Relaxed structures: In4PAs2Sb

In In4PAs2Sb, every In atom was replaced by Al or Ga. Each began in the structure of In4PAs2Sb, and the atoms and the lattice relaxed within its symmetry.

Ga4PAs2Sb (Amm2), held on the lattice of In4PAs2Sb, relaxed in PBE (VASP):
{"group": "Amm2", "cell": {"a": 4.415, "b": 8.846, "c": 12.49}, "sites": [["As", "4d", 0, 0.2456, 0.8744], ["Ga", "2a", 0, 0, 0.5064], ["Ga", "2a", 0, 0, 0.9903], ["Ga", "4e", 0.5, 0.2356, 0.7509], ["P", "2b", 0.5, 0, 0.6286], ["Sb", "2b", 0.5, 0, 0.124]]}
